Relaxed structures: MoRu

In MoRu, one Ru atom in 18 was replaced by Fe, Cu or Au. All runs used one cell of 36 atoms, in which the atoms and the lattice relaxed.

Fe substituting for Ru in MoRu (P-6m2), 1 in 18, spin-polarized, relaxed in PBE (Quantum ESPRESSO):
{"group": "P-6m2", "cell": {"a": 8.285, "c": 8.875}, "sites": [["Fe", "1a", 0, 0, 0], ["Mo", "6n", 0.2204, 0.1102, 0.2471], ["Mo", "6n", 0.2224, 0.4447, 0.2504], ["Mo", "6n", 0.5555, 0.111, 0.2503], ["Ru", "1b", 0, 0, 0.5], ["Ru", "1c", "1/3", "2/3", 0], ["Ru", "1d", "1/3", "2/3", 0.5], ["Ru", "1e", "2/3", "1/3", 0], ["Ru", "1f", "2/3", "1/3", 0.5], ["Ru", "6l", 0.3331, 0.0004, 0], ["Ru", "6m", 0.3333, 0.0006, 0.5]]}

Cu substituting for Ru in MoRu (P-6m2), 1 in 18, relaxed in PBE (Quantum ESPRESSO):
{"group": "P-6m2", "cell": {"a": 8.284, "c": 8.893}, "sites": [["Cu", "1a", 0, 0, 0], ["Mo", "6n", 0.2222, 0.1111, 0.2492], ["Mo", "6n", 0.2227, 0.4455, 0.25], ["Mo", "6n", 0.5556, 0.1112, 0.2508], ["Ru", "1b", 0, 0, 0.5], ["Ru", "1c", "1/3", "2/3", 0], ["Ru", "1d", "1/3", "2/3", 0.5], ["Ru", "1e", "2/3", "1/3", 0], ["Ru", "1f", "2/3", "1/3", 0.5], ["Ru", "6l", 0.3367, 0.001, 0], ["Ru", "6m", 0.3331, 0.0004, 0.5]]}

Au substituting for Ru in MoRu (P-6m2), 1 in 18, relaxed in PBE (Quantum ESPRESSO):
{"group": "P-6m2", "cell": {"a": 8.306, "c": 8.917}, "sites": [["Au", "1a", 0, 0, 0], ["Mo", "6n", 0.2228, 0.4456, 0.2492], ["Mo", "6n", 0.2251, 0.1126, 0.2534], ["Mo", "6n", 0.5556, 0.1112, 0.2506], ["Ru", "1b", 0, 0, 0.5], ["Ru", "1c", "1/3", "2/3", 0], ["Ru", "1d", "1/3", "2/3", 0.5], ["Ru", "1e", "2/3", "1/3", 0], ["Ru", "1f", "2/3", "1/3", 0.5], ["Ru", "6l", 0.3399, 0.0013, 0], ["Ru", "6m", 0.0001, 0.3335, 0.5]]}
